Relaxed structures: BiSbSeTe2

One point defect at a time was put into BiSbSeTe2: Se vacancy; Se-on-Bi antisite. The perfect cell has 30 atoms. Its lattice was held, and the atoms relaxed.

BiSbSeTe2 (P-1), relaxed in PBE+D3(BJ):
{"group": "P-1", "cell": {"a": 4.242, "b": 7.358, "c": 10.154, "alpha": 96.92, "beta": 102.06, "gamma": 90.0}, "sites": [["Bi", "2i", 0.1607, 0.0528, 0.3207], ["Sb", "2i", 0.3429, 0.4461, 0.6864], ["Se", "2i", 0.2491, 0.7445, 0.4979], ["Te", "2i", 0.0715, 0.3626, 0.1407], ["Te", "2i", 0.4306, 0.1496, 0.8625]]}

A neutral Se vacancy in BiSbSeTe2 (P-1), 30-atom cell, relaxed in PBE+D3(BJ):
29
Lattice="0.8571 4.2421 -7.3081 -9.9297 -2.1211 0.0674 -0.8571 8.4843 7.3081" pbc="T T T"
Te -7.973 2.131 -4.631
Sb -2.63 2.141 -4.05
Sb -2.637 6.37 -4.054
Sb -6.445 4.237 -3.238
Te -1.076 4.245 -2.657
Te -1.084 8.458 -2.649
Se -4.773 2.111 -1.835
Se -4.781 6.386 -1.824
Te -8.406 0.015 -1.036
Te -8.329 4.171 -1.015
Te -8.405 8.54 -1.008
Bi -3.152 4.253 -0.38
Bi -3.156 8.487 -0.364
Bi -3.351 0.01 -0.242
Bi -6.804 6.365 0.436
Bi -6.623 1.938 0.508
Bi -6.702 10.724 0.457
Te -1.534 2.097 1.077
Te -1.483 6.366 1.094
Te -1.524 10.64 1.08
Se -5.145 4.243 1.892
Se -5.151 8.483 1.888
Te -8.819 2.096 2.672
Te -8.885 6.359 2.711
Sb -3.498 6.375 3.269
Sb -7.302 4.237 4.087
Sb -7.292 8.482 4.066
Te -2.044 8.523 4.714
Se -5.634 6.353 5.45

A neutral Se-on-Bi antisite in BiSbSeTe2 (P-1), 30-atom cell, relaxed in PBE+D3(BJ):
30
Lattice="0.8571 4.2421 -7.3081 -9.9297 -2.1211 0.0674 -0.8571 8.4843 7.3081" pbc="T T T"
Se -4.218 4.397 -5.305
Te -7.842 2.111 -4.772
Sb -2.664 2.131 -4.031
Sb -2.625 6.346 -4.043
Sb -6.396 4.257 -3.222
Te -1.017 4.183 -2.668
Te -0.973 8.614 -2.576
Se -4.76 2.125 -1.843
Se -4.776 6.353 -1.829
Te -8.437 4.165 -1.08
Te -8.605 8.408 -1.104
Te -8.311 -0.19 -0.925
Bi -3.173 0 -0.359
Bi -3.118 8.497 -0.378
Bi -3.135 4.249 -0.345
Bi -6.759 2.119 0.441
Bi -6.85 6.383 0.381
Se -6.918 10.714 0.513
Te -1.496 2.122 1.099
Te -1.527 6.387 1.127
Te -1.517 10.61 1.109
Se -5.16 4.245 1.88
Se -5.215 8.481 1.868
Te -8.838 2.099 2.681
Te -8.842 6.355 2.705
Sb -3.568 6.409 3.312
Sb -7.372 4.227 4.131
Sb -7.156 8.393 4.067
Te -1.989 8.518 4.663
Se -5.687 6.372 5.515
